GaB5P6 (P3m1)

The starting structure is that of BP (P6_3mc), with 1/6 of the B replaced by Ga in one ordered arrangement.

Method
r2SCAN: meta-GGA DFT (our DFT code), gave the structure
PBEsol: plane-wave DFT (our DFT code), relaxed for itself
MACE-MPA-0: machine-learned potential, relaxed for itself

Computing times, on virtual CPUs of a shared AMD EPYC server
Method | k-points | One run
r2SCAN (our DFT code) | 11×11×2 | 38 s on 1 CPU
r2SCAN (VASP) | 11×11×2 | not given
PBEsol (our DFT code) | 11×11×2 | 27 s on 1 CPU
SCAN (VASP) | 11×11×2 | not given
HISS (our DFT code) | 10×10×2 | 60 s on 4 CPUs
HSE06 (our DFT code) | 10×10×2 | 76 s on 4 CPUs
MACE-MPA-0 | n/a | under 1 s on 1 CPU
One run is the wall time to compute the 12-atom cell from scratch, at fixed geometry with those k-points, plus any analysis of its bands, orbitals and charges, which differs between methods.

The formation energy's elemental references include orthorhombic P. The hardness isn't simulated, but is estimated as 0.151 times the shear modulus, by Teter's empirical rule. In tests on known covalent crystals, that was typically within 20% of the measured hardness, and at times 50% off. It leaves out the hardening of real samples by alloying, dopants and other defects. The density of states is a broadened average over interpolated bands, and can be 20% or more from the value at the Fermi level itself.

Structure
The crystal is trigonal (P3m1). Its primitive cell in extended XYZ format, in Å:
12
Lattice="3.2835 0 0 -1.6418 2.8436 0 0 0 16.5889" pbc="T T T"
B 1.642 0.948 3.024
B 1.642 0.948 8.303
B 0 1.896 5.666
B 1.642 0.948 13.574
B 0 1.896 10.942
P 1.642 0.948 5.017
P 0 1.896 2.385
P 1.642 0.948 10.29
P 0 1.896 7.653
P 1.642 0.948 15.539
P 0 1.896 12.93
Ga 0 1.896 0.064

Stability
At 0 K, PBEsol finds no imaginary vibration at the zone centre.

Properties
Property | r2SCAN | PBEsol | MACE-MPA-0
Formation energy (eV/atom) | −0.326 | −0.288 | −0.274
Bulk modulus (GPa) | n/a | 142 | 132
Vickers hardness estimate (GPa) | n/a | 17.0 | 11.3
Density of states within 0.4 eV of E_F (states/eV per atom) | 0.07 | 0.11 | n/a
Shear modulus (GPa) | n/a | 112 | 75